Crystal record: Sn2Ge6SeS7 (Cm)

This crystal was derived from SnGe3Se4 (Pm; itself made from GeSe by substitution) by replacing 87.5% of the Se by S in an ordered pattern.

Method
We optimised the atoms and lattice with plane-wave rev-vdW-DF2 in VASP, keeping the symmetry. We then ran the hybrid PBE0@PBE (GPAW) on the result.

Computing times, on virtual CPUs of a shared server
Method | k-points | One run
rev-vdW-DF2 (VASP) | 4×4×4 | not given
PBE0@PBE (GPAW) | 2×2×2 | 3.8 min on 4 CPUs
One run is the wall time to compute the 16-atom cell from scratch, at fixed geometry with those k-points, plus any analysis of its bands, orbitals and charges, which differs between methods.

The PBE0@PBE k-mesh misses a band edge, which was reached by a step of 0.11 eV along the rev-vdW-DF2 bands. The formation energy's elemental references include the S8 molecule. In rev-vdW-DF2, the valence edge lies off the points of symmetry and was only roughly located, which at times puts the hole mass 10% or more off.

Properties
Band gap (eV): rev-vdW-DF2 gives 0.92, PBE0@PBE gives 2.00
Formation energy (eV/atom): rev-vdW-DF2 gives −0.423
Volume per atom (Å³): rev-vdW-DF2 gives 22.09
Harmonic-mean electron mass (m_e): rev-vdW-DF2 gives 0.244
Harmonic-mean hole mass (m_e): rev-vdW-DF2 gives 0.49

In rev-vdW-DF2 the gap is indirect; the conduction edge is mainly Ge p and Sn p.

Structure
data_Sn2Ge6SeS7
_symmetry_space_group_name_H-M 'Cm'
_symmetry_Int_Tables_number 8
_cell_length_a 8.602
_cell_length_b 7.592
_cell_length_c 11.623
_cell_angle_alpha 90
_cell_angle_beta 111.4
_cell_angle_gamma 90
loop_
_atom_site_label
_atom_site_fract_x
_atom_site_fract_y
_atom_site_fract_z
Ge1 0.3746 0 0.123
Ge2 0.8745 0 0.1207
Ge3 0.129 0.2418 0.8762
Ge4 0.7515 0 0.6308
Ge5 0.2452 0 0.6244
S1 0.9263 0 0.8503
Se1 0.4205 0 0.8554
S2 0.0713 0.2496 0.1416
S3 0.075 0.2514 0.6519
S4 0.9344 0 0.3434
S5 0.436 0 0.3454
Sn1 0.2432 0.2502 0.3836

Sn has 3 S at 2.66 Å.